Trigonal Mo3TiC2Ge2 from first principles

This crystal was built from Nb3TiC2Ge2 (P3m1) by replacing Nb by Mo.

Our DFT code relaxed the cell in r2SCAN, with our DFT code's soft PAW datasets, plane waves to 500 eV, Gaussian smearing of 0.1 eV. A copy was also relaxed with the hybrid HSE06 (our DFT code).

Computing times, on virtual CPUs of a shared Intel Xeon server
Method | k-points | One run
r2SCAN (our DFT code) | 13×13×3 | 2.4 min on 1 CPU
r2SCAN+SOC (our DFT code) | 13×13×3 | 2.2 min on 2 CPUs
HSE06 (our DFT code) | 11×11×3 | 70 s on 6 CPUs
HSE03 (our DFT code) | 11×11×3 | 73 s on 6 CPUs
One run is the wall time to compute the 8-atom cell from scratch, at fixed geometry with those k-points, plus any analysis of its bands, orbitals and charges, which differs between methods.

The formation energy's elemental references include diamond-cubic C. The resistivity is only the part that phonons cause in a perfect, ordered crystal, by the Boltzmann equation with harmonic phonons and no thermal expansion. In tests, half of 74 compounds measured 1.1 to 2 times r2SCAN's value, or 1.2 to 2.1 times PBEsol's, in part from their defects. A quarter measured more, carbides often several times as much, and a few about a third less than was computed. The mean over directions is the inverse of the mean conductivity, and is near a polycrystal's value. HSE06 tends to make a metal's bands too wide and its moments too large, so a GGA is often nearer to measurement.

data_Mo3TiC2Ge2
_symmetry_space_group_name_H-M 'P3m1'
_symmetry_Int_Tables_number 156
_cell_length_a 3.144
_cell_length_b 3.144
_cell_length_c 12.391
_cell_angle_alpha 90
_cell_angle_beta 90
_cell_angle_gamma 120
loop_
_atom_site_label
_atom_site_fract_x
_atom_site_fract_y
_atom_site_fract_z
C1 0.6667 0.3333 0.41
C2 0.6667 0.3333 0.9097
Ti1 0 0 0.9991
Ge1 0 0 0.6592
Ge2 0.3333 0.6667 0.1626
Mo1 0 0 0.3191
Mo2 0.3333 0.6667 0.4983
Mo3 0.3333 0.6667 0.8192

At 0 K, r2SCAN finds no imaginary vibration in a supercell of 400 atoms.

Property | r2SCAN | HSE06
Formation energy (eV/atom) | −0.332 | −0.325
Volume per atom (Å³) | 13.26 | 13.03
Resistivity from phonons at 300 K (mean over directions), in μΩ cm | 42.3 | n/a

It has no band gap in r2SCAN, and the states at the Fermi level are mainly Mo d. It has none in HSE06 or HSE03 either. VdW-DF2 in the program VASP disagrees on the volume per atom, giving 14.40 Å³.